NiWAs2 (P63/mmc)

NiWAs2 was built from NiWP2 (P63/mmc) by replacing P by As.

How was it computed?
r2SCAN: meta-GGA DFT (our DFT code), gave the structure
HSE06: hybrid DFT (our DFT code), relaxed for itself
PBEsol: plane-wave DFT (our DFT code), relaxed for itself

Computing times, on virtual CPUs of a shared AMD EPYC server
Method | k-points | One run
r2SCAN (our DFT code) | 13×13×4 | 50 s on 1 CPU
PBEsol (our DFT code) | 13×13×4 | 34 s on 1 CPU
mBEEF (VASP) | 13×13×4 | not given
r2SCAN+rVV10 (our DFT code) | 13×13×4 | 43 s on 1 CPU
HSE06 (our DFT code) | 11×11×3 | 30 s on 8 CPUs
RPA@r2SCAN (VASP) | n/a | not given
PBEsol+DMFT (w2dynamics) | 14×14×4 | not given
One run is the wall time to compute the 8-atom cell from scratch, at fixed geometry with those k-points, plus any analysis of its bands, orbitals and charges, which differs between methods. The RPA's time for a cell covers about twenty starts of its program, on the primitive cell and several k-meshes, which count as one run. DMFT's k-points and times are for primitive cells, which can have fewer atoms, and one run covers its bands and all the iterations of its loop.

The properties listed below are for a state with no moment on Ni. HSE06 tends to make a metal's bands too wide and its moments too large, so a GGA is often nearer to measurement. The density of states is a broadened average over interpolated bands, and can be 20% or more from the value at the Fermi level itself.

What does the calculation predict?
Formation energy (eV/atom): r2SCAN gives −0.153, HSE06 gives −0.200, PBEsol gives −0.176
Volume per atom (Å³): r2SCAN gives 15.21, HSE06 gives 14.97, PBEsol gives 14.94
Bulk modulus (GPa): r2SCAN gives 173, HSE06 gives 180, PBEsol gives 182
Density of states at E_F (states/eV per atom): r2SCAN gives 0.30, HSE06 gives 0.22, PBEsol gives 0.32
Shear modulus (GPa): r2SCAN gives 93, HSE06 gives 92, PBEsol gives 92
Debye temperature from elasticity (K): r2SCAN gives 394, HSE06 gives 392, PBEsol gives 392

It has no band gap in r2SCAN, and the states at the Fermi level are mainly W d, Ni d and As p. It has none in HSE06 either. Dynamical mean-field theory (PBEsol+DMFT in w2dynamics; U = 8.5 eV and J = 0.93 eV on Ni d; a static U of 2 eV on As p) describes the paramagnet at 600 K. Such results depend on U and J, and some true Mott insulators stay metals. The paramagnet is a Fermi liquid. It has a mass enhancement of 1.1 and no large unscreened d moment.

What is known of its stability?
At 0 K, PBEsol finds no imaginary vibration at the zone centre. The RPA's numerical error is about 5 meV per atom in a crystal with a clear gap and 15 in one without, or at times three times that, so it doesn't resolve smaller differences. Its formation energies count from magnetic elements whose own energies can be 0.1 to 0.2 eV per atom off. In RPA@r2SCAN (VASP), at the r2SCAN geometry, this crystal's formation energy from the elements is −0.151 eV/atom.

Where are the atoms?
Hexagonal, P63/mmc (No. 194), with a = 3.480 Å, c = 11.601 Å
As 4f (1/3, 2/3, 0.1134)
Ni 2a (0, 0, 0)
W 2b (0, 0, 1/4)